Relaxed structures: SnSi4Ge4C

Biaxial strain was applied to SnSi4Ge4C in the (100) plane. Positive strain is tensile. Indices refer to the conventional cell of the ordered crystal (Cm). The atoms and the rest of the lattice relaxed, so that the only stress is the imposed one.

SnSi4Ge4C (Cm), relaxed in r2SCAN+SOC (our DFT code):
{"group": "Cm", "cell": {"a": 20.042, "b": 3.801, "c": 5.423, "beta": 105.33}, "sites": [["C", "2a", 0.4104, 0.5, 0.6636], ["Ge", "2a", 0.0924, 0, 0.8536], ["Ge", "2a", 0.1977, 0.5, 0.4584], ["Ge", "2a", 0.3078, 0, 0.0058], ["Ge", "2a", 0.4913, 0, 0.2511], ["Si", "2a", 0.0955, 0.5, 0.1164], ["Si", "2a", 0.196, 0, 0.7151], ["Si", "2a", 0.4067, 0, 0.8386], ["Si", "2a", 0.4863, 0.5, 0.513], ["Sn", "2a", 0.3159, 0.5, 0.3346]]}

SnSi4Ge4C (Cm), relaxed in r2SCANh+SOC (our DFT code):
{"group": "Cm", "cell": {"a": 19.994, "b": 3.792, "c": 5.414, "beta": 105.32}, "sites": [["C", "2a", 0.4101, 0.5, 0.6631], ["Ge", "2a", 0.0925, 0, 0.8535], ["Ge", "2a", 0.198, 0.5, 0.4584], ["Ge", "2a", 0.3076, 0, 0.0069], ["Ge", "2a", 0.4914, 0, 0.2509], ["Si", "2a", 0.0957, 0.5, 0.1164], ["Si", "2a", 0.196, 0, 0.7146], ["Si", "2a", 0.4065, 0, 0.8395], ["Si", "2a", 0.4863, 0.5, 0.5131], ["Sn", "2a", 0.3159, 0.5, 0.3338]]}

SnSi4Ge4C (Cm), relaxed in LDA (CP2K):
{"group": "Cm", "cell": {"a": 19.796, "b": 3.745, "c": 5.352, "beta": 105.34}, "sites": [["C", "2a", 0.4099, 0.5, 0.6637], ["Ge", "2a", 0.092, 0, 0.853], ["Ge", "2a", 0.1984, 0.5, 0.4584], ["Ge", "2a", 0.3083, 0, 0.0073], ["Ge", "2a", 0.4909, 0, 0.2502], ["Si", "2a", 0.0956, 0.5, 0.1177], ["Si", "2a", 0.196, 0, 0.717], ["Si", "2a", 0.4069, 0, 0.8353], ["Si", "2a", 0.4859, 0.5, 0.5124], ["Sn", "2a", 0.3161, 0.5, 0.335]]}

SnSi4Ge4C (Cm), +0.75% biaxial strain in the (100) plane, relaxed in r2SCAN (our DFT code):
{"group": "Cm", "cell": {"a": 19.996, "b": 3.831, "c": 5.463, "beta": 105.49}, "sites": [["C", "2a", 0.4103, 0.5, 0.6626], ["Ge", "2a", 0.0926, 0, 0.8549], ["Ge", "2a", 0.1977, 0.5, 0.4594], ["Ge", "2a", 0.3078, 0, 0.0069], ["Ge", "2a", 0.4913, 0, 0.2519], ["Si", "2a", 0.0956, 0.5, 0.1156], ["Si", "2a", 0.1959, 0, 0.7138], ["Si", "2a", 0.4067, 0, 0.8388], ["Si", "2a", 0.4864, 0.5, 0.5129], ["Sn", "2a", 0.3158, 0.5, 0.3332]]}

SnSi4Ge4C (Cm), +0.75% biaxial strain in the (100) plane, relaxed in PBEsol (our DFT code):
{"group": "Cm", "cell": {"a": 19.965, "b": 3.806, "c": 5.462, "beta": 105.54}, "sites": [["C", "2a", 0.4105, 0.5, 0.6654], ["Ge", "2a", 0.0919, 0, 0.8545], ["Ge", "2a", 0.1979, 0.5, 0.4597], ["Ge", "2a", 0.3087, 0, 0.0042], ["Ge", "2a", 0.4903, 0, 0.2506], ["Si", "2a", 0.0951, 0.5, 0.1171], ["Si", "2a", 0.1958, 0, 0.7169], ["Si", "2a", 0.4075, 0, 0.8324], ["Si", "2a", 0.4859, 0.5, 0.5124], ["Sn", "2a", 0.3165, 0.5, 0.3367]]}

SnSi4Ge4C (Cm), +0.75% biaxial strain in the (100) plane, relaxed in r2SCAN+SOC (our DFT code):
{"group": "Cm", "cell": {"a": 19.993, "b": 3.829, "c": 5.464, "beta": 105.49}, "sites": [["C", "2a", 0.4103, 0.5, 0.6626], ["Ge", "2a", 0.0926, 0, 0.8548], ["Ge", "2a", 0.1977, 0.5, 0.4594], ["Ge", "2a", 0.3078, 0, 0.007], ["Ge", "2a", 0.4913, 0, 0.2518], ["Si", "2a", 0.0956, 0.5, 0.1156], ["Si", "2a", 0.1959, 0, 0.7139], ["Si", "2a", 0.4067, 0, 0.8387], ["Si", "2a", 0.4864, 0.5, 0.5129], ["Sn", "2a", 0.3158, 0.5, 0.3333]]}

SnSi4Ge4C (Cm), +0.75% biaxial strain in the (100) plane, relaxed in HSE06 (our DFT code):
{"group": "Cm", "cell": {"a": 19.988, "b": 3.823, "c": 5.468, "beta": 105.49}, "sites": [["C", "2a", 0.41, 0.5, 0.6624], ["Ge", "2a", 0.0923, 0, 0.8547], ["Ge", "2a", 0.1981, 0.5, 0.4595], ["Ge", "2a", 0.3079, 0, 0.0072], ["Ge", "2a", 0.4911, 0, 0.2514], ["Si", "2a", 0.0957, 0.5, 0.1161], ["Si", "2a", 0.1959, 0, 0.7142], ["Si", "2a", 0.4067, 0, 0.8374], ["Si", "2a", 0.4861, 0.5, 0.5129], ["Sn", "2a", 0.3162, 0.5, 0.3342]]}

SnSi4Ge4C (Cm), +0.75% biaxial strain in the (100) plane, relaxed in r2SCANh+SOC (our DFT code):
{"group": "Cm", "cell": {"a": 19.948, "b": 3.82, "c": 5.454, "beta": 105.48}, "sites": [["C", "2a", 0.0899, 0, 0.3379], ["Ge", "2a", 0.0085, 0.5, 0.7483], ["Ge", "2a", 0.1924, 0.5, 0.992], ["Ge", "2a", 0.3021, 0, 0.5406], ["Ge", "2a", 0.4074, 0.5, 0.1454], ["Si", "2a", 0.0136, 0, 0.4871], ["Si", "2a", 0.0936, 0.5, 0.1602], ["Si", "2a", 0.304, 0.5, 0.2866], ["Si", "2a", 0.4042, 0, 0.8844], ["Sn", "2a", 0.1843, 0, 0.6675]]}

SnSi4Ge4C (Cm), +1.5% biaxial strain in the (100) plane, relaxed in r2SCAN (our DFT code):
{"group": "Cm", "cell": {"a": 19.953, "b": 3.859, "c": 5.504, "beta": 105.64}, "sites": [["C", "2a", 0.0898, 0, 0.3385], ["Ge", "2a", 0.0086, 0.5, 0.7474], ["Ge", "2a", 0.1923, 0.5, 0.992], ["Ge", "2a", 0.3024, 0, 0.5396], ["Ge", "2a", 0.4073, 0.5, 0.144], ["Si", "2a", 0.0135, 0, 0.4872], ["Si", "2a", 0.0933, 0.5, 0.1609], ["Si", "2a", 0.3042, 0.5, 0.2873], ["Si", "2a", 0.4043, 0, 0.8851], ["Sn", "2a", 0.1843, 0, 0.668]]}

SnSi4Ge4C (Cm), +1.5% biaxial strain in the (100) plane, relaxed in PBEsol (our DFT code):
{"group": "Cm", "cell": {"a": 19.915, "b": 3.834, "c": 5.502, "beta": 105.71}, "sites": [["C", "2a", 0.4105, 0.5, 0.6646], ["Ge", "2a", 0.092, 0, 0.8558], ["Ge", "2a", 0.1978, 0.5, 0.4607], ["Ge", "2a", 0.3088, 0, 0.0056], ["Ge", "2a", 0.4903, 0, 0.2514], ["Si", "2a", 0.0951, 0.5, 0.1163], ["Si", "2a", 0.1957, 0, 0.7157], ["Si", "2a", 0.4075, 0, 0.8325], ["Si", "2a", 0.486, 0.5, 0.5123], ["Sn", "2a", 0.3163, 0.5, 0.3353]]}

SnSi4Ge4C (Cm), +1.5% biaxial strain in the (100) plane, relaxed in r2SCAN+SOC (our DFT code):
{"group": "Cm", "cell": {"a": 19.95, "b": 3.858, "c": 5.504, "beta": 105.64}, "sites": [["C", "2a", 0.4102, 0.5, 0.6615], ["Ge", "2a", 0.0927, 0, 0.856], ["Ge", "2a", 0.1976, 0.5, 0.4604], ["Ge", "2a", 0.3077, 0, 0.0081], ["Ge", "2a", 0.4914, 0, 0.2526], ["Si", "2a", 0.0957, 0.5, 0.1149], ["Si", "2a", 0.1959, 0, 0.7127], ["Si", "2a", 0.4067, 0, 0.839], ["Si", "2a", 0.4865, 0.5, 0.5128], ["Sn", "2a", 0.3156, 0.5, 0.332]]}

SnSi4Ge4C (Cm), +1.5% biaxial strain in the (100) plane, relaxed in HSE06 (our DFT code):
{"group": "Cm", "cell": {"a": 19.944, "b": 3.851, "c": 5.509, "beta": 105.64}, "sites": [["C", "2a", 0.41, 0.5, 0.6614], ["Ge", "2a", 0.0925, 0, 0.8559], ["Ge", "2a", 0.198, 0.5, 0.4604], ["Ge", "2a", 0.3079, 0, 0.0083], ["Ge", "2a", 0.4912, 0, 0.2521], ["Si", "2a", 0.0957, 0.5, 0.1154], ["Si", "2a", 0.1958, 0, 0.713], ["Si", "2a", 0.4066, 0, 0.8377], ["Si", "2a", 0.4862, 0.5, 0.5129], ["Sn", "2a", 0.3161, 0.5, 0.3329]]}

SnSi4Ge4C (Cm), +1.5% biaxial strain in the (100) plane, relaxed in r2SCANh+SOC (our DFT code):
{"group": "Cm", "cell": {"a": 19.905, "b": 3.848, "c": 5.495, "beta": 105.64}, "sites": [["C", "2a", 0.41, 0.5, 0.661], ["Ge", "2a", 0.0927, 0, 0.8558], ["Ge", "2a", 0.1978, 0.5, 0.4604], ["Ge", "2a", 0.3076, 0, 0.0092], ["Ge", "2a", 0.4916, 0, 0.2524], ["Si", "2a", 0.0959, 0.5, 0.1148], ["Si", "2a", 0.1959, 0, 0.7123], ["Si", "2a", 0.4064, 0, 0.8401], ["Si", "2a", 0.4865, 0.5, 0.5128], ["Sn", "2a", 0.3156, 0.5, 0.3312]]}

SnSi4Ge4C (Cm), +2.25% biaxial strain in the (100) plane, relaxed in r2SCAN (our DFT code):
{"group": "Cm", "cell": {"a": 19.915, "b": 3.888, "c": 5.544, "beta": 105.8}, "sites": [["C", "2a", 0.4102, 0.5, 0.6604], ["Ge", "2a", 0.0928, 0, 0.8572], ["Ge", "2a", 0.1975, 0.5, 0.4613], ["Ge", "2a", 0.3077, 0, 0.0089], ["Ge", "2a", 0.4915, 0, 0.2532], ["Si", "2a", 0.0957, 0.5, 0.1143], ["Si", "2a", 0.1958, 0, 0.7117], ["Si", "2a", 0.4067, 0, 0.8392], ["Si", "2a", 0.4866, 0.5, 0.5128], ["Sn", "2a", 0.3155, 0.5, 0.3309]]}

SnSi4Ge4C (Cm), +2.25% biaxial strain in the (100) plane, relaxed in PBEsol (our DFT code):
{"group": "Cm", "cell": {"a": 19.868, "b": 3.863, "c": 5.543, "beta": 105.88}, "sites": [["C", "2a", 0.4105, 0.5, 0.6638], ["Ge", "2a", 0.0922, 0, 0.8571], ["Ge", "2a", 0.1977, 0.5, 0.4616], ["Ge", "2a", 0.3088, 0, 0.0066], ["Ge", "2a", 0.4903, 0, 0.2522], ["Si", "2a", 0.0951, 0.5, 0.1155], ["Si", "2a", 0.1957, 0, 0.7145], ["Si", "2a", 0.4075, 0, 0.8323], ["Si", "2a", 0.4861, 0.5, 0.5121], ["Sn", "2a", 0.3162, 0.5, 0.3342]]}

SnSi4Ge4C (Cm), +2.25% biaxial strain in the (100) plane, relaxed in r2SCAN+SOC (our DFT code):
{"group": "Cm", "cell": {"a": 19.912, "b": 3.886, "c": 5.545, "beta": 105.8}, "sites": [["C", "2a", 0.4101, 0.5, 0.6604], ["Ge", "2a", 0.0928, 0, 0.8571], ["Ge", "2a", 0.1975, 0.5, 0.4613], ["Ge", "2a", 0.3077, 0, 0.0091], ["Ge", "2a", 0.4915, 0, 0.2532], ["Si", "2a", 0.0958, 0.5, 0.1143], ["Si", "2a", 0.1958, 0, 0.7117], ["Si", "2a", 0.4066, 0, 0.8393], ["Si", "2a", 0.4866, 0.5, 0.5128], ["Sn", "2a", 0.3155, 0.5, 0.3308]]}

SnSi4Ge4C (Cm), +2.25% biaxial strain in the (100) plane, relaxed in HSE06 (our DFT code):
{"group": "Cm", "cell": {"a": 19.905, "b": 3.88, "c": 5.55, "beta": 105.8}, "sites": [["C", "2a", 0.0901, 0, 0.3397], ["Ge", "2a", 0.0087, 0.5, 0.7472], ["Ge", "2a", 0.1922, 0.5, 0.9907], ["Ge", "2a", 0.3021, 0, 0.5387], ["Ge", "2a", 0.4074, 0.5, 0.143], ["Si", "2a", 0.0137, 0, 0.4871], ["Si", "2a", 0.0934, 0.5, 0.1621], ["Si", "2a", 0.3042, 0.5, 0.2881], ["Si", "2a", 0.4042, 0, 0.8853], ["Sn", "2a", 0.184, 0, 0.6682]]}

SnSi4Ge4C (Cm), +2.25% biaxial strain in the (100) plane, relaxed in r2SCANh+SOC (our DFT code):
{"group": "Cm", "cell": {"a": 19.866, "b": 3.877, "c": 5.535, "beta": 105.79}, "sites": [["C", "2a", 0.0901, 0, 0.3403], ["Ge", "2a", 0.0083, 0.5, 0.7468], ["Ge", "2a", 0.1925, 0.5, 0.9897], ["Ge", "2a", 0.3023, 0, 0.5388], ["Ge", "2a", 0.4071, 0.5, 0.1431], ["Si", "2a", 0.0134, 0, 0.4871], ["Si", "2a", 0.0937, 0.5, 0.1594], ["Si", "2a", 0.3041, 0.5, 0.2889], ["Si", "2a", 0.404, 0, 0.8858], ["Sn", "2a", 0.1846, 0, 0.6702]]}

SnSi4Ge4C (Cm), +2.25% biaxial strain in the (100) plane, relaxed in LDA (CP2K):
{"group": "Cm", "cell": {"a": 19.654, "b": 3.829, "c": 5.473, "beta": 105.81}, "sites": [["C", "2a", 0.0903, 0, 0.3394], ["Ge", "2a", 0.009, 0.5, 0.7475], ["Ge", "2a", 0.1918, 0.5, 0.989], ["Ge", "2a", 0.3019, 0, 0.5386], ["Ge", "2a", 0.4075, 0.5, 0.1433], ["Si", "2a", 0.0137, 0, 0.4878], ["Si", "2a", 0.0933, 0.5, 0.1641], ["Si", "2a", 0.3041, 0.5, 0.2867], ["Si", "2a", 0.4042, 0, 0.8847], ["Sn", "2a", 0.1844, 0, 0.6689]]}

SnSi4Ge4C (Cm), +2.25% biaxial strain in the (100) plane, other dimensions held, relaxed in r2SCAN (our DFT code):
{"group": "Cm", "cell": {"a": 20.075, "b": 3.888, "c": 5.544, "beta": 105.66}, "sites": [["C", "2a", 0.4102, 0.5, 0.66], ["Ge", "2a", 0.0928, 0, 0.8565], ["Ge", "2a", 0.1975, 0.5, 0.4607], ["Ge", "2a", 0.3076, 0, 0.0084], ["Ge", "2a", 0.4915, 0, 0.2529], ["Si", "2a", 0.0957, 0.5, 0.1148], ["Si", "2a", 0.1959, 0, 0.7123], ["Si", "2a", 0.4066, 0, 0.8397], ["Si", "2a", 0.4865, 0.5, 0.513], ["Sn", "2a", 0.3156, 0.5, 0.3316]]}

SnSi4Ge4C (Cm), +2.25% biaxial strain in the (100) plane, other dimensions held, relaxed in PBEsol (our DFT code):
{"group": "Cm", "cell": {"a": 20.052, "b": 3.863, "c": 5.543, "beta": 105.7}, "sites": [["C", "2a", 0.4104, 0.5, 0.663], ["Ge", "2a", 0.0921, 0, 0.8561], ["Ge", "2a", 0.1977, 0.5, 0.4609], ["Ge", "2a", 0.3086, 0, 0.006], ["Ge", "2a", 0.4905, 0, 0.2518], ["Si", "2a", 0.0952, 0.5, 0.1161], ["Si", "2a", 0.1958, 0, 0.7151], ["Si", "2a", 0.4074, 0, 0.8334], ["Si", "2a", 0.486, 0.5, 0.5125], ["Sn", "2a", 0.3163, 0.5, 0.3351]]}

SnSi4Ge4C (Cm), +2.25% biaxial strain in the (100) plane, other dimensions held, relaxed in r2SCAN+SOC (our DFT code):
{"group": "Cm", "cell": {"a": 20.073, "b": 3.886, "c": 5.545, "beta": 105.66}, "sites": [["C", "2a", 0.4102, 0.5, 0.66], ["Ge", "2a", 0.0928, 0, 0.8565], ["Ge", "2a", 0.1975, 0.5, 0.4607], ["Ge", "2a", 0.3076, 0, 0.0086], ["Ge", "2a", 0.4916, 0, 0.2529], ["Si", "2a", 0.0957, 0.5, 0.1148], ["Si", "2a", 0.1959, 0, 0.7123], ["Si", "2a", 0.4066, 0, 0.8397], ["Si", "2a", 0.4865, 0.5, 0.513], ["Sn", "2a", 0.3156, 0.5, 0.3316]]}

SnSi4Ge4C (Cm), +2.25% biaxial strain in the (100) plane, other dimensions held, relaxed in HSE06 (our DFT code):
{"group": "Cm", "cell": {"a": 20.068, "b": 3.88, "c": 5.55, "beta": 105.65}, "sites": [["C", "2a", 0.0901, 0, 0.3401], ["Ge", "2a", 0.0087, 0.5, 0.7475], ["Ge", "2a", 0.1922, 0.5, 0.9912], ["Ge", "2a", 0.3021, 0, 0.5393], ["Ge", "2a", 0.4074, 0.5, 0.1437], ["Si", "2a", 0.0138, 0, 0.4869], ["Si", "2a", 0.0934, 0.5, 0.1616], ["Si", "2a", 0.3041, 0.5, 0.2875], ["Si", "2a", 0.4042, 0, 0.8848], ["Sn", "2a", 0.1839, 0, 0.6674]]}

SnSi4Ge4C (Cm), +2.25% biaxial strain in the (100) plane, other dimensions held, relaxed in r2SCANh+SOC (our DFT code):
{"group": "Cm", "cell": {"a": 20.027, "b": 3.877, "c": 5.535, "beta": 105.65}, "sites": [["C", "2a", 0.0901, 0, 0.3407], ["Ge", "2a", 0.0082, 0.5, 0.7472], ["Ge", "2a", 0.1926, 0.5, 0.9902], ["Ge", "2a", 0.3022, 0, 0.5393], ["Ge", "2a", 0.4071, 0.5, 0.1437], ["Si", "2a", 0.0135, 0, 0.4869], ["Si", "2a", 0.0937, 0.5, 0.1589], ["Si", "2a", 0.304, 0.5, 0.2883], ["Si", "2a", 0.404, 0, 0.8853], ["Sn", "2a", 0.1845, 0, 0.6695]]}
